Relaxed structures from a DFT study of interstitial As in ZrO2 (Pca21)

They can include metastable forms and reference structures, such as a clean host or a free molecule. Learned potentials proposed many of the starting structures, and made any amorphous part.

A periodic cell (AsO64Zr32, charge -3), relaxed in DD-RSH-CAM:
97
Lattice="10.5722 0 0 5.2861 -10.1442 0 5.2861 0 -10.1948" pbc="T T T"
Zr 18.701 -6.341 -10.183
Zr 10.739 -3.915 -10.177
Zr 8.115 -1.173 -10.184
O 12.051 -0.211 -9.098
O 20.042 -10.06 -8.981
O 12.086 -5.253 -8.96
O 14.739 -10.012 -8.891
O 17.362 -5.273 -8.947
O 9.416 -4.963 -8.922
O 14.723 -4.944 -8.934
O 6.816 -0.17 -8.911
O 13.991 -7.338 -8.668
O 16.683 -7.959 -8.498
O 8.733 -7.359 -8.405
O 6.053 -2.91 -8.406
O 11.329 -2.928 -8.378
O 8.687 -2.273 -8.422
O 13.999 -2.261 -8.438
O 11.389 -7.958 -8.322
Zr 18.416 -9.127 -7.85
Zr 15.72 -6.34 -7.722
Zr 7.794 -3.918 -7.68
Zr 10.461 -6.306 -7.635
Zr 13.106 -3.906 -7.645
Zr 5.239 -1.199 -7.64
Zr 10.444 -1.241 -7.607
Zr 13.228 -8.846 -7.529
O 12.072 -0.591 -6.676
O 9.337 -10.012 -6.482
O 14.736 -7.652 -6.472
O 6.555 -5.279 -6.416
O 11.859 -5.279 -6.415
O 14.497 -4.957 -6.4
O 9.227 -4.842 -6.406
O 6.584 -0.185 -6.385
O 14.451 -10.106 -6.322
O 7.219 -2.911 -5.877
O 4.605 -2.252 -5.852
O 9.959 -7.186 -5.794
O 12.589 -2.974 -5.774
O 9.888 -2.26 -5.819
O 12.496 -7.966 -5.698
As 7.329 -8.339 -5.467
Zr 13.375 -1.102 -5.151
Zr 10.743 -8.974 -5.133
Zr 5.44 -3.969 -5.096
Zr 10.842 -3.9 -5.117
Zr 8.074 -1.245 -5.109
Zr 13.471 -6.221 -5.037
Zr 8.194 -6.019 -5.038
Zr 15.52 -8.582 -4.8
O 15.538 -6.555 -4.609
O 9.362 -9.996 -3.856
O 6.659 -0.223 -3.874
O 14.49 -10.018 -3.758
O 12.035 -5.3 -3.837
O 6.821 -5.104 -3.807
O 9.451 -4.867 -3.817
O 11.887 -0.378 -3.79
O 14.533 -4.663 -3.74
O 11.212 -8.016 -3.259
O 11.273 -2.947 -3.256
O 6.008 -2.844 -3.311
O 8.651 -2.224 -3.301
O 13.816 -7.353 -3.213
O 3.309 -2.137 -3.233
O 8.604 -7.145 -3.104
O 5.821 -8.143 -2.871
Zr 7.701 -8.964 -2.663
Zr 10.435 -6.292 -2.551
Zr 5.068 -6.238 -2.56
Zr 5.074 -1.22 -2.586
Zr 10.43 -1.196 -2.575
Zr 12.958 -9.057 -2.53
Zr 7.791 -3.842 -2.508
Zr 13.036 -3.848 -2.537
O 9.108 -9.966 -1.289
O 14.418 -10.023 -1.275
O 6.465 -5.234 -1.306
O 11.779 -5.247 -1.282
O 3.827 -4.963 -1.259
O 9.152 -4.883 -1.281
O 1.221 -0.22 -1.253
O 6.444 -0.194 -1.342
O 9.934 -7.256 -0.764
O 9.883 -2.269 -0.78
O 7.254 -7.974 -0.737
O 12.511 -7.993 -0.749
O 4.591 -7.283 -0.663
O 1.95 -2.872 -0.703
O 7.212 -2.884 -0.74
O 4.583 -2.246 -0.749
Zr 8.117 -6.283 -0.092
Zr 5.552 -8.959 -0.023
Zr 10.715 -8.983 -0.039
Zr 10.775 -3.915 -0.007
Zr 8.166 -1.252 -0.026

A periodic cell (AsO64Zr32, charge +1), relaxed in HSE06:
97
Lattice="10.5722 0 0 5.2861 -10.1442 0 5.2861 0 -10.1948" pbc="T T T"
Zr 10.758 -8.975 -10.179
Zr 16.026 -9.01 -10.186
Zr 18.671 -6.33 -10.175
Zr 8.125 -1.227 -10.193
Zr 13.363 -1.184 -10.178
Zr 13.381 -6.333 -10.137
Zr 16.137 -3.974 -10.057
O 14.663 -10.014 -8.926
O 19.935 -9.982 -8.932
O 17.336 -5.277 -8.892
O 9.407 -4.936 -8.911
O 6.721 -0.222 -8.921
O 12.021 -0.195 -8.919
O 12.048 -5.248 -8.847
O 14.684 -4.933 -8.842
O 11.287 -7.954 -8.382
O 16.582 -7.967 -8.384
O 8.656 -7.293 -8.354
O 11.292 -2.874 -8.389
O 8.669 -2.225 -8.397
O 13.96 -2.213 -8.431
O 13.951 -7.327 -8.346
O 6.021 -2.893 -8.35
Zr 13.042 -8.991 -7.656
Zr 13.046 -3.866 -7.66
Zr 5.11 -1.182 -7.668
Zr 18.341 -8.962 -7.647
Zr 10.426 -6.272 -7.633
Zr 15.692 -6.312 -7.619
Zr 7.809 -3.89 -7.63
Zr 10.409 -1.214 -7.634
O 14.407 -9.968 -6.39
O 9.14 -9.947 -6.381
O 6.502 -5.259 -6.395
O 14.381 -4.913 -6.374
O 6.467 -0.173 -6.387
O 11.778 -0.162 -6.375
O 11.775 -5.251 -6.348
O 9.143 -4.882 -6.33
O 12.474 -7.933 -5.853
O 7.177 -2.857 -5.907
O 4.461 -2.213 -5.944
O 7.211 -7.908 -5.828
O 9.831 -7.239 -5.805
O 15.123 -7.238 -5.798
O 12.444 -2.85 -5.817
O 9.812 -2.2 -5.814
Zr 5.338 -3.91 -5.289
Zr 10.731 -8.945 -5.128
Zr 16.023 -8.909 -5.126
Zr 8.093 -6.251 -5.065
Zr 13.326 -6.239 -5.074
Zr 10.732 -3.897 -5.138
Zr 8.02 -1.165 -5.149
Zr 13.356 -1.165 -5.12
O 14.633 -9.786 -3.863
O 6.466 -5.298 -3.884
O 6.673 -0.104 -3.863
O 9.313 -9.922 -3.837
O 11.982 -5.196 -3.8
O 9.406 -4.907 -3.779
O 14.558 -4.823 -3.834
O 11.984 -0.14 -3.849
O 5.839 -2.652 -3.661
O 11.289 -7.949 -3.311
O 8.625 -7.232 -3.266
O 13.864 -7.231 -3.256
O 3.212 -2.148 -3.268
O 8.558 -1.843 -3.28
O 5.993 -7.961 -3.229
O 11.005 -2.891 -3.177
Zr 13.045 -8.979 -2.562
As 6.493 -3.957 -2.576
Zr 5.033 -1.085 -2.56
Zr 10.466 -0.93 -2.625
Zr 7.76 -8.905 -2.52
Zr 10.459 -6.35 -2.501
Zr 5.016 -6.288 -2.514
Zr 13.055 -3.898 -2.51
Zr 8.969 -3.481 -2.294
O 9.138 -9.998 -1.283
O 14.451 -9.999 -1.291
O 1.228 -0.205 -1.273
O 6.492 -0.216 -1.298
O 11.825 -5.304 -1.245
O 3.808 -4.96 -1.24
O 6.496 -5.654 -1.054
O 9.316 -5.033 -1.098
O 9.847 -7.39 -0.769
O 9.87 -2.296 -0.84
O 4.589 -2.241 -0.803
O 12.477 -7.99 -0.743
O 4.505 -7.372 -0.732
O 1.946 -2.917 -0.682
O 7.277 -8.088 -0.642
O 7.347 -2.936 -0.639
Zr 5.489 -3.974 -0.035

A periodic cell (AsO64Zr32, charge +3), relaxed in r2SCAN:
97
Lattice="10.5722 0 0 5.2861 -10.1442 0 5.2861 0 -10.1948" pbc="T T T"
Zr 8.072 -1.253 -10.161
Zr 10.705 -8.967 -10.125
O 11.997 -5.304 -8.955
O 9.346 -4.905 -8.958
O 14.644 -4.91 -8.957
O 11.987 -0.247 -8.981
O 14.671 -9.978 -8.93
O 19.907 -9.982 -8.895
O 17.276 -5.282 -8.949
O 6.708 -0.214 -8.911
O 16.572 -7.981 -8.399
O 8.681 -7.296 -8.372
O 13.96 -7.269 -8.384
O 6.013 -2.869 -8.408
O 11.311 -2.929 -8.393
O 13.965 -2.222 -8.406
O 11.312 -8.003 -8.271
O 8.668 -2.173 -8.342
Zr 13.175 -9.023 -7.756
Zr 18.293 -9.009 -7.773
Zr 10.448 -6.258 -7.696
Zr 15.717 -6.269 -7.684
Zr 7.77 -3.874 -7.732
Zr 13.08 -3.937 -7.717
Zr 5.107 -1.219 -7.653
Zr 10.487 -1.196 -7.671
O 9.218 -4.735 -6.454
O 9.009 -10.028 -6.382
O 14.522 -9.983 -6.389
O 11.911 -5.337 -6.416
O 6.523 -5.224 -6.431
O 14.507 -4.86 -6.405
O 6.71 -0.305 -6.406
O 11.799 -0.152 -6.381
O 12.558 -2.967 -5.89
O 12.776 -8.093 -5.758
O 7.403 -7.897 -5.806
O 15.265 -7.237 -5.825
O 9.948 -6.937 -5.761
O 7.283 -2.95 -5.814
O 10.013 -2.211 -5.825
O 4.612 -2.148 -5.819
Zr 8.04 -5.911 -5.186
As 11.589 -9.21 -5.143
Zr 16.042 -8.976 -5.076
Zr 13.491 -6.196 -5.115
Zr 10.817 -3.974 -5.147
Zr 5.456 -3.845 -5.116
Zr 8.306 -1.334 -5.144
Zr 13.328 -1.353 -5.046
Zr 9.204 -8.552 -4.933
O 12.025 -5.294 -3.854
O 14.664 -4.902 -3.852
O 6.958 -0.129 -3.892
O 14.769 -9.995 -3.808
O 6.703 -5.211 -3.818
O 9.362 -4.882 -3.848
O 12.088 -0.155 -3.808
O 9.36 -10.09 -3.668
O 8.601 -7.331 -3.372
O 11.364 -2.874 -3.368
O 11.328 -7.987 -3.29
O 13.962 -7.264 -3.3
O 6.052 -2.848 -3.309
O 3.399 -2.302 -3.293
O 8.704 -2.216 -3.278
O 6.015 -7.969 -3.225
Zr 5.15 -6.271 -2.557
Zr 10.453 -6.302 -2.591
Zr 13.064 -3.956 -2.552
Zr 10.467 -1.229 -2.555
Zr 13.171 -8.913 -2.46
Zr 7.794 -3.881 -2.535
Zr 5.123 -1.281 -2.463
Zr 7.692 -9.005 -2.345
O 6.545 -5.298 -1.287
O 11.797 -5.318 -1.303
O 3.888 -4.92 -1.291
O 9.18 -4.918 -1.306
O 6.523 -0.203 -1.335
O 9.125 -10.027 -1.2
O 14.459 -9.993 -1.24
O 1.192 -0.208 -1.229
O 9.822 -7.339 -0.829
O 7.211 -2.902 -0.756
O 9.863 -2.244 -0.77
O 12.518 -7.988 -0.688
O 4.569 -7.304 -0.745
O 1.931 -2.927 -0.75
O 4.566 -2.244 -0.71
O 7.195 -7.981 -0.616
Zr 10.732 -8.997 -0.057
Zr 8.127 -6.252 -0.022
Zr 13.398 -6.266 -0.004
Zr 5.465 -3.942 -0.012
Zr 10.737 -3.928 -0.042
Zr 8.119 -1.238 -0.031

A periodic cell (AsO64Zr32, charge +2, atomic moments summing to 0.8 μB), relaxed in r2SCAN:
97
Lattice="10.5722 0 0 5.2861 -10.1442 0 5.2861 0 -10.1948" pbc="T T T"
Zr 16.061 -3.848 -10.189
Zr 13.615 -6.193 -10.149
Zr 18.598 -6.227 -10.128
Zr 10.76 -3.841 -10.116
As 11.1 -6.736 -9.914
O 19.916 -9.995 -8.913
O 14.656 -9.926 -8.93
O 17.311 -5.238 -8.884
O 12.18 -5.053 -8.854
O 14.764 -4.905 -8.895
O 6.714 -0.249 -8.931
O 12.012 -0.155 -8.926
O 9.304 -4.701 -8.803
O 11.203 -7.982 -8.498
O 16.59 -7.923 -8.402
O 11.3 -2.787 -8.37
O 13.944 -2.186 -8.391
O 13.946 -7.255 -8.348
O 8.633 -7.209 -8.343
O 5.993 -2.873 -8.34
O 8.638 -2.106 -8.316
Zr 13.084 -8.97 -7.679
Zr 18.344 -8.938 -7.649
Zr 15.75 -6.254 -7.59
Zr 7.747 -3.814 -7.626
Zr 13.108 -3.8 -7.553
Zr 5.12 -1.199 -7.607
Zr 10.424 -1.136 -7.632
Zr 10.293 -6.116 -7.49
O 9.155 -9.929 -6.364
O 14.43 -9.902 -6.379
O 6.512 -0.152 -6.387
O 11.805 -0.149 -6.369
O 6.507 -5.218 -6.34
O 11.754 -5.198 -6.317
O 14.43 -4.883 -6.346
O 9.107 -4.847 -6.294
O 7.196 -7.915 -5.855
O 12.458 -7.898 -5.93
O 9.82 -7.244 -5.802
O 15.149 -7.229 -5.77
O 7.193 -2.831 -5.801
O 12.483 -2.836 -5.765
O 4.536 -2.187 -5.835
O 9.871 -2.142 -5.788
Zr 10.741 -8.95 -5.111
Zr 16.023 -8.945 -5.095
Zr 8.06 -6.261 -5.051
Zr 13.342 -6.246 -5.118
Zr 5.446 -3.852 -5.098
Zr 8.091 -1.147 -5.119
Zr 13.371 -1.142 -5.078
Zr 10.726 -3.838 -5.037
O 9.353 -9.94 -3.825
O 14.626 -9.942 -3.835
O 12.013 -5.254 -3.792
O 6.683 -5.247 -3.816
O 9.349 -4.887 -3.795
O 14.62 -4.843 -3.821
O 6.705 -0.175 -3.834
O 11.979 -0.173 -3.83
O 6.045 -7.935 -3.295
O 11.318 -7.936 -3.311
O 13.947 -7.259 -3.302
O 6.002 -2.88 -3.27
O 8.647 -2.211 -3.298
O 8.652 -7.255 -3.242
O 11.302 -2.92 -3.204
O 3.352 -2.173 -3.243
Zr 5.115 -6.229 -2.691
Zr 7.798 -8.966 -2.558
Zr 13.062 -8.952 -2.564
Zr 10.451 -6.233 -2.569
Zr 7.769 -3.884 -2.557
Zr 5.136 -1.171 -2.57
Zr 10.389 -1.225 -2.624
Zr 13.095 -3.902 -2.512
O 9.194 -9.958 -1.277
O 14.43 -10.042 -1.315
O 6.506 -5.313 -1.279
O 9.21 -4.816 -1.266
O 1.314 -0.359 -1.344
O 6.529 -0.189 -1.281
O 11.806 -5.267 -1.245
O 3.902 -5.024 -1.235
O 4.66 -7.547 -0.838
O 9.906 -7.268 -0.758
O 12.562 -7.942 -0.73
O 7.234 -2.906 -0.747
O 4.616 -2.205 -0.729
O 9.92 -2.13 -0.686
O 7.232 -8.102 -0.646
O 2.026 -2.952 -0.646
Zr 5.453 -9.41 -0.08
Zr 10.768 -8.974 -0.015
Zr 2.885 -1.217 -0.008
Zr 8.059 -1.221 0

A periodic cell (AsO64Zr32, atomic moments summing to 0.7 μB), relaxed in r2SCAN:
97
Lattice="10.5722 0 0 5.2861 -10.1442 0 5.2861 0 -10.1948" pbc="T T T"
Zr 18.588 -6.332 -10.151
Zr 8.061 -1.146 -10.179
O 9.908 -2.165 -9.996
Zr 10.867 -4.052 -9.881
O 19.886 -9.97 -8.993
O 14.582 -9.895 -8.976
O 6.673 -0.203 -8.979
O 11.954 -0.227 -9.004
O 17.271 -5.265 -8.901
O 14.661 -4.904 -8.916
O 12.079 -5.361 -8.811
O 9.33 -4.927 -8.85
O 16.585 -7.955 -8.453
O 13.946 -7.269 -8.36
O 5.96 -2.913 -8.361
O 13.898 -2.179 -8.388
O 11.244 -8.004 -8.326
O 8.643 -7.293 -8.327
O 11.312 -3.03 -8.085
O 8.445 -2.049 -8.051
Zr 10.355 -1.241 -7.758
Zr 13.061 -8.971 -7.705
Zr 18.308 -8.995 -7.701
Zr 15.708 -6.286 -7.663
Zr 5.111 -1.179 -7.708
Zr 10.4 -6.3 -7.585
Zr 7.737 -3.893 -7.608
Zr 13.133 -3.888 -7.578
O 9.181 -9.926 -6.475
O 6.528 -0.194 -6.457
O 11.77 -0.2 -6.467
O 14.468 -9.931 -6.433
O 6.493 -5.263 -6.352
O 11.805 -5.289 -6.327
O 9.13 -4.87 -6.332
O 14.472 -4.894 -6.342
O 12.509 -7.922 -5.867
O 4.578 -2.159 -5.885
O 7.214 -7.953 -5.846
O 15.15 -7.255 -5.837
O 9.837 -7.191 -5.763
O 7.208 -2.925 -5.758
O 9.92 -2.159 -5.777
O 12.559 -2.943 -5.746
Zr 10.762 -8.892 -5.262
Zr 16.005 -8.974 -5.161
Zr 8.132 -1.203 -5.214
Zr 13.332 -1.155 -5.198
Zr 8.032 -6.23 -5.06
Zr 13.388 -6.241 -5.095
Zr 5.421 -3.862 -5.119
Zr 10.742 -3.898 -5.107
O 9.18 -9.699 -4.021
O 6.764 -0.09 -4.006
O 14.621 -9.958 -3.884
O 11.925 -0.172 -3.891
O 11.982 -5.301 -3.803
O 6.666 -5.175 -3.772
O 9.336 -4.857 -3.807
O 14.629 -4.829 -3.79
O 5.987 -2.713 -3.362
O 3.276 -2.044 -3.445
O 11.216 -8.022 -3.274
O 5.954 -7.93 -3.28
O 13.921 -7.261 -3.314
O 8.597 -2.175 -3.271
O 8.556 -7.173 -3.201
O 11.257 -2.908 -3.25
Zr 5.118 -0.717 -2.888
Zr 7.68 -8.925 -2.598
Zr 13.091 -8.946 -2.621
Zr 10.399 -6.26 -2.567
Zr 10.396 -1.181 -2.615
Zr 5.088 -6.231 -2.488
Zr 7.785 -3.881 -2.515
Zr 13.017 -3.869 -2.548
As 4.846 -2.805 -1.709
O 9.17 -9.986 -1.363
O 6.51 -0.197 -1.397
O 14.443 -9.961 -1.341
O 11.709 -5.235 -1.264
O 3.67 -5.141 -1.279
O 9.135 -4.884 -1.269
O 1.219 -0.204 -1.337
O 6.537 -5.373 -1.195
O 12.502 -7.992 -0.778
O 7.245 -8.028 -0.679
O 4.576 -7.314 -0.697
O 9.875 -7.281 -0.733
O 2.003 -2.885 -0.689
O 9.893 -2.175 -0.741
O 7.287 -2.945 -0.62
Zr 10.735 -9.002 -0.07
Zr 8.095 -1.181 -0.067
Zr 5.435 -8.99 -0.043
Zr 8.124 -6.304 -0.018
Zr 10.714 -3.888 -0.001

A periodic cell (AsO64Zr32, charge -2, atomic moments summing to 0.6 μB), relaxed in r2SCAN:
97
Lattice="10.5722 0 0 5.2861 -10.1442 0 5.2861 0 -10.1948" pbc="T T T"
Zr 10.729 -3.918 -10.191
Zr 8.119 -1.171 -10.188
O 11.995 -0.262 -9.082
O 20.016 -10.04 -8.992
O 12.033 -5.292 -8.963
O 17.31 -5.293 -8.954
O 14.664 -4.909 -8.954
O 14.701 -9.974 -8.885
O 9.37 -4.933 -8.928
O 6.776 -0.195 -8.926
O 13.963 -7.303 -8.65
O 16.663 -7.985 -8.483
O 8.71 -7.325 -8.382
O 6.022 -2.931 -8.367
O 8.671 -2.233 -8.367
O 13.976 -2.219 -8.4
O 11.357 -7.993 -8.309
O 11.304 -2.955 -8.327
Zr 18.402 -9.125 -7.902
Zr 15.704 -6.328 -7.762
Zr 10.465 -6.3 -7.664
Zr 7.793 -3.931 -7.699
Zr 13.103 -3.923 -7.692
Zr 5.222 -1.199 -7.655
Zr 10.45 -1.215 -7.611
Zr 13.21 -8.854 -7.546
O 12.091 -0.533 -6.623
O 9.284 -9.943 -6.455
O 14.717 -7.628 -6.451
O 6.626 -5.358 -6.42
O 11.909 -5.32 -6.421
O 14.547 -4.926 -6.429
O 9.287 -4.799 -6.412
O 6.584 -0.214 -6.39
O 14.467 -10.082 -6.305
O 9.946 -7.165 -5.756
O 7.244 -2.98 -5.835
O 12.627 -3.011 -5.759
O 4.631 -2.221 -5.802
O 9.92 -2.224 -5.767
O 12.485 -7.99 -5.682
As 7.211 -8.22 -5.578
Zr 13.401 -1.18 -5.164
Zr 10.741 -8.98 -5.141
Zr 13.482 -6.216 -5.08
Zr 5.472 -4.017 -5.103
Zr 10.856 -3.909 -5.137
Zr 8.066 -1.267 -5.124
Zr 8.256 -5.999 -5.042
Zr 15.452 -8.608 -4.765
O 15.622 -6.526 -4.641
O 9.289 -9.942 -3.877
O 6.615 -0.259 -3.875
O 11.859 -0.28 -3.892
O 12.022 -5.327 -3.834
O 6.829 -5.131 -3.794
O 9.453 -4.825 -3.807
O 14.513 -4.665 -3.763
O 14.441 -10.045 -3.75
O 13.869 -7.401 -3.294
O 5.978 -2.887 -3.254
O 8.634 -2.205 -3.266
O 11.207 -8.049 -3.22
O 11.278 -2.936 -3.247
O 3.275 -2.105 -3.201
O 8.6 -7.14 -3.11
O 5.806 -8.162 -2.838
Zr 7.712 -8.964 -2.651
Zr 10.457 -6.285 -2.56
Zr 5.107 -6.224 -2.57
Zr 5.07 -1.211 -2.603
Zr 10.439 -1.185 -2.602
Zr 12.949 -9.072 -2.537
Zr 13.034 -3.862 -2.538
Zr 7.801 -3.843 -2.502
O 14.463 -9.983 -1.281
O 9.145 -9.939 -1.297
O 6.501 -5.27 -1.302
O 11.825 -5.277 -1.285
O 3.865 -4.934 -1.279
O 9.199 -4.866 -1.295
O 1.268 -0.263 -1.293
O 6.491 -0.253 -1.332
O 9.901 -2.238 -0.769
O 7.284 -8.015 -0.715
O 12.537 -8.025 -0.73
O 9.955 -7.233 -0.739
O 1.976 -2.912 -0.657
O 7.24 -2.933 -0.672
O 4.604 -2.21 -0.715
O 4.606 -7.249 -0.646
Zr 5.539 -8.972 -0.068
Zr 10.709 -8.997 -0.059
Zr 8.114 -6.274 -0.123
Zr 8.162 -1.241 -0.052
Zr 13.41 -6.327 -0.004
Zr 10.773 -3.918 -0.025

A periodic cell (AsO64Zr32, charge +4, atomic moments summing to 0.8 μB), relaxed in r2SCAN:
97
Lattice="10.5722 0 0 5.2861 -10.1442 0 5.2861 0 -10.1948" pbc="T T T"
Zr 10.725 -8.909 -10.167
Zr 16.014 -8.905 -10.177
Zr 16.055 -3.866 -10.152
O 17.455 -5.105 -8.951
O 11.95 -0.257 -8.957
O 19.895 -9.973 -8.933
O 14.581 -9.877 -8.917
O 11.962 -5.226 -8.92
O 9.39 -4.892 -8.925
O 6.66 -0.174 -8.939
O 14.544 -4.852 -8.779
O 6.041 -2.796 -8.451
O 11.204 -2.77 -8.53
O 8.644 -2.116 -8.525
O 16.576 -8.073 -8.372
O 11.185 -7.944 -8.37
O 8.467 -7.303 -8.413
O 13.879 -2.193 -8.437
O 13.767 -7.223 -8.348
Zr 18.356 -9.196 -7.719
Zr 12.95 -9.022 -7.653
Zr 5.072 -1.208 -7.677
Zr 10.337 -1.119 -7.704
Zr 10.266 -6.255 -7.58
Zr 12.761 -3.734 -7.627
Zr 7.772 -3.597 -7.538
Zr 17.28 -6.447 -7.432
As 14.728 -6.092 -7.395
O 8.325 -5.362 -6.508
O 16.289 -4.928 -6.477
O 13.624 -5.234 -6.389
O 11.105 -4.868 -6.426
O 6.447 -0.192 -6.37
O 11.719 -0.134 -6.371
O 9.108 -9.984 -6.339
O 14.379 -9.98 -6.347
O 9.55 -2.402 -6.154
O 17.752 -7.871 -5.982
O 4.383 -2.284 -6.018
O 12.402 -7.92 -5.95
O 15.01 -7.272 -5.907
O 12.302 -2.713 -5.871
O 7.04 -2.781 -5.818
O 9.796 -7.296 -5.74
Zr 10.725 -8.958 -5.106
Zr 15.982 -8.942 -5.116
Zr 8.059 -1.159 -5.086
Zr 13.353 -1.175 -5.078
Zr 5.298 -3.652 -4.876
Zr 10.6 -3.642 -4.905
Zr 8.093 -6.5 -4.679
Zr 13.152 -6.514 -4.723
O 6.742 -5.119 -3.863
O 14.63 -5.012 -3.866
O 9.373 -9.975 -3.788
O 14.686 -10.001 -3.818
O 11.99 -5.102 -3.785
O 9.385 -4.998 -3.803
O 6.743 -0.108 -3.8
O 12.007 -0.088 -3.822
O 6.348 -7.704 -3.552
O 11.598 -7.7 -3.489
O 3.633 -2.368 -3.53
O 8.923 -2.368 -3.536
O 14.21 -7.458 -3.277
O 6.209 -2.714 -3.267
O 11.517 -2.668 -3.319
O 8.916 -7.406 -3.081
Zr 5.226 -6.22 -2.598
Zr 7.846 -3.853 -2.554
Zr 7.786 -9.002 -2.483
Zr 13.088 -8.998 -2.477
Zr 13.118 -3.814 -2.544
Zr 5.162 -1.131 -2.501
Zr 10.451 -1.139 -2.507
Zr 10.528 -6.225 -2.446
O 14.454 -9.967 -1.257
O 9.179 -9.934 -1.255
O 6.578 -5.253 -1.315
O 3.949 -4.853 -1.337
O 1.231 -0.128 -1.274
O 6.524 -0.14 -1.263
O 11.884 -5.208 -1.24
O 9.218 -4.837 -1.228
O 12.472 -7.865 -0.815
O 4.602 -7.238 -0.78
O 7.209 -2.872 -0.799
O 1.893 -2.815 -0.808
O 4.512 -2.213 -0.843
O 9.842 -2.223 -0.797
O 7.207 -7.911 -0.741
O 9.886 -7.191 -0.634
Zr 13.464 -6.186 -0.101
Zr 8.056 -6.185 -0.037
Zr 5.432 -3.903 -0.03
Zr 8.08 -1.236 -0.027
Zr 2.786 -1.146 -0.039

A periodic cell (AsO64Zr32, atomic moments summing to 0.7 μB), relaxed in r2SCAN:
97
Lattice="10.5722 0 0 5.2861 -10.1442 0 5.2861 0 -10.1948" pbc="T T T"
Zr 13.353 -6.257 -10.159
Zr 18.698 -6.275 -10.191
Zr 16.052 -3.916 -10.134
As 16.277 -7.336 -9.385
O 14.628 -9.954 -9.04
O 19.925 -9.946 -8.985
O 6.701 -0.18 -8.986
O 11.971 -0.166 -9.013
O 12 -5.259 -8.914
O 17.439 -5.037 -8.89
O 9.421 -4.907 -8.913
O 14.599 -4.769 -8.847
O 11.251 -7.965 -8.387
O 11.269 -2.868 -8.375
O 8.642 -2.154 -8.422
O 8.569 -7.262 -8.338
O 13.857 -7.198 -8.269
O 5.995 -2.827 -8.348
O 13.903 -2.119 -8.324
Zr 13.048 -8.958 -7.71
Zr 13.021 -3.844 -7.665
Zr 5.14 -1.149 -7.686
Zr 10.409 -1.144 -7.714
Zr 18.359 -8.998 -7.633
Zr 10.427 -6.251 -7.646
Zr 7.838 -3.814 -7.603
O 16.515 -7.984 -7.435
Zr 15.591 -6.081 -7.357
O 14.475 -9.916 -6.458
O 9.183 -9.939 -6.433
O 11.777 -5.241 -6.367
O 9.162 -4.876 -6.353
O 11.85 -0.254 -6.429
O 6.545 -0.171 -6.444
O 6.537 -5.218 -6.286
O 14.368 -4.78 -6.275
O 9.85 -2.186 -5.898
O 12.538 -7.964 -5.832
O 9.903 -7.227 -5.812
O 12.491 -2.88 -5.81
O 7.217 -2.849 -5.782
O 4.617 -2.136 -5.773
O 7.422 -8.096 -5.497
O 15.13 -7.104 -5.544
Zr 10.746 -8.963 -5.16
Zr 16.078 -8.897 -5.217
Zr 13.368 -1.171 -5.158
Zr 8.122 -1.145 -5.154
Zr 8.127 -6.249 -5.054
Zr 10.725 -3.859 -5.113
Zr 13.31 -6.251 -5.038
Zr 5.46 -3.843 -5.033
O 9.327 -9.949 -3.912
O 14.66 -9.938 -3.921
O 6.675 -0.217 -3.928
O 11.964 -0.211 -3.883
O 6.734 -5.269 -3.778
O 11.964 -5.253 -3.794
O 9.37 -4.881 -3.801
O 14.628 -4.853 -3.78
O 11.28 -7.989 -3.332
O 11.283 -2.89 -3.284
O 3.347 -2.223 -3.317
O 8.645 -2.19 -3.299
O 5.943 -7.982 -3.231
O 8.655 -7.214 -3.205
O 13.877 -7.203 -3.203
O 6.022 -2.948 -3.212
Zr 13.101 -8.99 -2.651
Zr 7.727 -8.939 -2.663
Zr 5.093 -1.249 -2.721
Zr 10.442 -6.282 -2.573
Zr 5.12 -6.243 -2.559
Zr 10.425 -1.164 -2.62
Zr 7.826 -3.911 -2.509
Zr 13.045 -3.905 -2.547
O 9.091 -10.057 -1.458
O 6.682 -0.453 -1.475
O 14.507 -9.973 -1.343
O 6.519 -5.285 -1.254
O 3.876 -4.845 -1.257
O 1.237 -0.191 -1.335
O 11.802 -5.317 -1.233
O 9.19 -4.973 -1.228
O 12.578 -8.104 -0.892
O 9.877 -7.435 -0.81
O 1.941 -2.895 -0.753
O 7.259 -7.967 -0.72
O 4.597 -7.237 -0.704
O 9.903 -2.221 -0.738
O 4.647 -2.116 -0.723
O 7.303 -2.975 -0.647
Zr 10.734 -9.447 -0.336
Zr 5.461 -8.966 -0.067
Zr 2.764 -1.2 -0.071
Zr 8.182 -1.22 -0.051
Zr 5.455 -3.882 -0.018
